Computed properties of Pt2AuZn (P4/mmm)

This crystal was derived from Ni2AuZn (P4/mmm) by replacing Ni by Pd, then replacing Pd by Pt.

Method
We optimised the atoms and lattice with plane-wave r2SCAN in our DFT code, keeping the symmetry. We then ran RPA@r2SCAN (VASP) on the result. For comparison we relaxed it with the hybrid HSE06 (our DFT code) and PBEsol (our DFT code).

Computing times, on virtual CPUs of a shared AMD EPYC server
Method | k-points | One run
r2SCAN (our DFT code) | 9×9×10 | 40 s on 1 CPU
r2SCAN (VASP) | 9×9×10 | not given
PBEsol (our DFT code) | 9×9×10 | 26 s on 1 CPU
v2-sregTM (VASP) | 9×9×10 | not given
r2SCAN+rVV10 (VASP) | 9×9×10 | not given
HSE06 (our DFT code) | 9×9×10 | 46 s on 6 CPUs
RPA@r2SCAN (VASP) | n/a | not given
One run is the wall time to compute the 4-atom cell from scratch, at fixed geometry with those k-points, plus any analysis of its bands, orbitals and charges, which differs between methods. The RPA's time for a cell covers about twenty starts of its program, on the primitive cell and several k-meshes, which count as one run.

The RPA's numerical error is about 5 meV per atom in a crystal with a clear gap and 15 in one without, or at times three times that, so it doesn't resolve smaller differences. HSE06 tends to make a metal's bands too wide and its moments too large, so a GGA is often nearer to measurement. The density of states is a broadened average over interpolated bands, and can be 20% or more from the value at the Fermi level itself.

Structure
data_Pt2AuZn
_symmetry_space_group_name_H-M 'P4/mmm'
_symmetry_Int_Tables_number 123
_cell_length_a 3.979
_cell_length_b 3.979
_cell_length_c 3.879
_cell_angle_alpha 90
_cell_angle_beta 90
_cell_angle_gamma 90
loop_
_atom_site_label
_atom_site_fract_x
_atom_site_fract_y
_atom_site_fract_z
Pt1 0 0.5 0.5
Zn1 0.5 0.5 0
Au1 0 0 0

Stability
At 0 K, PBEsol finds no imaginary vibration at the zone centre.

Properties
Property | Method and value
Formation energy (eV/atom) | r2SCAN gives −0.280, HSE06 gives −0.344, PBEsol gives −0.252, RPA@r2SCAN gives −0.297
Volume per atom (Å³) | r2SCAN gives 15.35, HSE06 gives 15.40, PBEsol gives 15.06
Bulk modulus (GPa) | HSE06 gives 193, PBEsol gives 215
Density of states within 0.4 eV of E_F (states/eV per atom) | r2SCAN gives 0.64, HSE06 gives 0.49, PBEsol gives 0.67
Shear modulus (GPa) | HSE06 gives 57, PBEsol gives 61
Debye temperature from elasticity (K) | HSE06 gives 242, PBEsol gives 250

It has no band gap in r2SCAN, and the states at the Fermi level are mainly Pt d. It has none in HSE06 either.